Relaxed structures: Ca4Sb2N

Films of Ca4Sb2N with (100) faces were cut to different thicknesses. Each has the bulk's composition, and bare surfaces. Indices refer to the conventional cell of the ordered crystal (I4/mmm). The in-plane lattice was held at the bulk's, and all atoms relaxed.

Ca4Sb2N (I4/mmm), relaxed in PBEsol:
{"group": "I4/mmm", "cell": {"a": 4.733, "c": 15.816}, "sites": [["Ca", "4c", 0, 0.5, 0], ["Ca", "4e", 0, 0, 0.1578], ["N", "2a", 0, 0, 0], ["Sb", "4e", 0, 0, 0.3591]]}

The (100) surface of Ca4Sb2N (I4/mmm), 4.7 Å film, relaxed in r2SCAN:
14
Lattice="15.9938 0 0 0 4.7807 0 0 0 15.3666" pbc="T T F"
Ca 0 0 6.08
Sb 2.328 2.39 6.387
Sb 13.665 2.39 6.387
Ca 7.997 0 6.824
Ca 5.539 2.39 6.95
N 7.997 2.39 6.942
Ca 10.455 2.39 6.95
N 0 0 8.425
Ca 2.458 0 8.417
Ca 13.536 0 8.417
Ca 0 2.39 8.542
Sb 5.669 0 8.979
Sb 10.325 0 8.979
Ca 7.997 2.39 9.286

The (100) surface of Ca4Sb2N (I4/mmm), 4.7 Å film, relaxed in PBEsol:
14
Lattice="15.816 0 0 0 4.733 0 0 0 15.3666" pbc="T T F"
Ca 0 0 6.121
Sb 2.287 2.366 6.426
Sb 13.529 2.366 6.426
Ca 7.908 0 6.785
Ca 5.478 2.366 6.926
N 7.908 2.366 6.92
Ca 10.338 2.366 6.926
N 0 0 8.447
Ca 2.43 0 8.441
Ca 13.386 0 8.441
Ca 0 2.366 8.581
Sb 5.621 0 8.941
Sb 10.195 0 8.941
Ca 7.908 2.366 9.245

The (100) surface of Ca4Sb2N (I4/mmm), 7.1 Å film, relaxed in r2SCAN:
21
Lattice="15.9938 0 0 0 4.7807 0 0 0 17.7332" pbc="T T F"
Ca 7.997 0 6.446
Ca 0 0 6.496
N 7.997 2.39 6.498
Sb 2.332 2.39 6.658
Sb 13.662 2.39 6.658
Ca 5.477 2.39 6.777
Ca 10.517 2.39 6.777
N 0 0 8.867
Ca 2.485 0 8.867
Sb 5.782 0 8.867
Sb 10.212 0 8.867
Ca 13.509 0 8.867
Ca 0 2.39 8.867
Ca 7.997 2.39 8.867
Ca 5.477 2.39 10.956
Ca 10.517 2.39 10.956
Sb 2.332 2.39 11.075
Sb 13.662 2.39 11.075
Ca 0 0 11.237
N 7.997 2.39 11.235
Ca 7.997 0 11.287

The (100) surface of Ca4Sb2N (I4/mmm), 7.1 Å film, relaxed in PBEsol:
21
Lattice="15.816 0 0 0 4.733 0 0 0 17.7332" pbc="T T F"
Ca 0 0 6.514
Ca 7.908 0 6.454
N 7.908 2.366 6.515
Sb 2.302 2.366 6.691
Sb 13.514 2.366 6.691
Ca 5.417 2.366 6.789
Ca 10.399 2.366 6.789
N 0 0 8.867
Ca 2.461 0 8.867
Sb 5.721 0 8.867
Sb 10.095 0 8.867
Ca 13.355 0 8.867
Ca 0 2.366 8.867
Ca 7.908 2.366 8.867
Ca 5.417 2.366 10.944
Ca 10.399 2.366 10.944
Sb 2.302 2.366 11.042
Sb 13.514 2.366 11.042
Ca 0 0 11.219
N 7.908 2.366 11.219
Ca 7.908 0 11.279

The (100) surface of Ca4Sb2N (I4/mmm), 9.5 Å film, relaxed in r2SCAN:
28
Lattice="15.9938 0 0 0 4.7807 0 0 0 20.0997" pbc="T T F"
Ca 0 0 6.276
Sb 2.367 2.39 6.437
Sb 13.627 2.39 6.437
Ca 7.997 0 6.571
N 7.997 2.39 6.639
Ca 5.534 2.39 6.843
Ca 10.459 2.39 6.843
N 0 0 8.633
Ca 0 2.39 8.663
Ca 2.523 0 8.751
Ca 13.471 0 8.751
Sb 5.763 0 8.925
Sb 10.231 0 8.925
Ca 7.997 2.39 9.043
Ca 0 0 11.056
Sb 2.234 2.39 11.175
Sb 13.76 2.39 11.175
Ca 5.474 2.39 11.349
Ca 10.52 2.39 11.349
Ca 7.997 0 11.436
N 7.997 2.39 11.467
Ca 2.463 0 13.256
Ca 13.531 0 13.256
N 0 0 13.461
Ca 0 2.39 13.529
Sb 5.63 0 13.663
Sb 10.364 0 13.663
Ca 7.997 2.39 13.824

The (100) surface of Ca4Sb2N (I4/mmm), 9.5 Å film, relaxed in PBEsol:
28
Lattice="15.816 0 0 0 4.733 0 0 0 20.0997" pbc="T T F"
Ca 0 0 6.315
Sb 2.332 2.366 6.491
Sb 13.484 2.366 6.491
Ca 7.908 0 6.591
N 7.908 2.366 6.667
Ca 5.47 2.366 6.869
Ca 10.346 2.366 6.869
N 0 0 8.649
Ca 0 2.366 8.684
Ca 2.495 0 8.765
Ca 13.321 0 8.765
Sb 5.703 0 8.941
Sb 10.113 0 8.941
Ca 7.908 2.366 9.05
Ca 0 0 11.05
Sb 2.205 2.366 11.159
Sb 13.611 2.366 11.159
Ca 5.413 2.366 11.335
Ca 10.403 2.366 11.335
Ca 7.908 0 11.416
N 7.908 2.366 11.451
Ca 2.438 0 13.23
Ca 13.378 0 13.23
N 0 0 13.433
Ca 0 2.366 13.509
Sb 5.576 0 13.608
Sb 10.24 0 13.608
Ca 7.908 2.366 13.785

The (100) surface of Ca4Sb2N (I4/mmm), 11.8 Å film, relaxed in r2SCAN:
35
Lattice="15.9938 0 0 0 4.7807 0 0 0 22.4663" pbc="T T F"
Ca 0 0 6.436
Ca 7.997 0 6.453
N 7.997 2.39 6.495
Sb 2.319 2.39 6.624
Sb 13.675 2.39 6.624
Ca 5.512 2.39 6.75
Ca 10.482 2.39 6.75
N 0 0 8.81
Sb 5.748 0 8.813
Sb 10.246 0 8.813
Ca 0 2.39 8.834
Ca 2.51 0 8.874
Ca 13.484 0 8.874
Ca 7.997 2.39 8.89
Ca 0 0 11.233
Ca 7.997 0 11.233
Sb 2.264 2.39 11.233
Ca 5.479 2.39 11.233
N 7.997 2.39 11.233
Ca 10.515 2.39 11.233
Sb 13.729 2.39 11.233
Ca 2.51 0 13.592
Ca 13.484 0 13.592
Ca 0 2.39 13.632
Ca 7.997 2.39 13.576
N 0 0 13.656
Sb 5.748 0 13.653
Sb 10.246 0 13.653
Ca 5.512 2.39 15.716
Ca 10.482 2.39 15.716
Sb 2.319 2.39 15.842
Sb 13.675 2.39 15.842
Ca 0 0 16.031
Ca 7.997 0 16.013
N 7.997 2.39 15.972

The (100) surface of Ca4Sb2N (I4/mmm), 11.8 Å film, relaxed in PBEsol:
35
Lattice="15.816 0 0 0 4.733 0 0 0 22.4663" pbc="T T F"
Ca 0 0 6.484
Ca 7.908 0 6.486
N 7.908 2.366 6.533
Sb 2.292 2.366 6.693
Sb 13.524 2.366 6.693
Ca 5.449 2.366 6.783
Ca 10.367 2.366 6.783
N 0 0 8.834
Sb 5.687 0 8.837
Sb 10.129 0 8.837
Ca 2.484 0 8.904
Ca 13.332 0 8.904
Ca 0 2.366 8.865
Ca 7.908 2.366 8.907
Ca 0 0 11.233
Ca 7.908 0 11.233
Sb 2.241 2.366 11.233
Ca 5.417 2.366 11.233
N 7.908 2.366 11.233
Ca 10.399 2.366 11.233
Sb 13.575 2.366 11.233
N 0 0 13.632
Ca 2.484 0 13.562
Sb 5.687 0 13.629
Sb 10.129 0 13.629
Ca 13.332 0 13.562
Ca 0 2.366 13.601
Ca 7.908 2.366 13.559
Ca 5.449 2.366 15.683
Ca 10.367 2.366 15.683
Sb 2.292 2.366 15.773
Sb 13.524 2.366 15.773
N 7.908 2.366 15.934
Ca 0 0 15.982
Ca 7.908 0 15.98
